Relaxed structures: Sb2Se2Te

In a sheet of Sb2Se2Te, every Sb atom was replaced by Al, Sc or Ga. Each began in the structure of Sb2Se2Te, and the atoms and the in-plane lattice relaxed within its symmetry.

A sheet of Al2Se2Te, unstable to distortion according to a learned potential, relaxed in PBE (Quantum ESPRESSO):
5
Lattice="3.7861 0 0 -1.8931 3.2789 0 0 0 19.4484" pbc="T T F"
Se 1.893 1.093 6.633
Al 0 2.186 7.824
Se 0 0 9.626
Al 1.893 1.093 11.307
Te 0 2.186 12.85
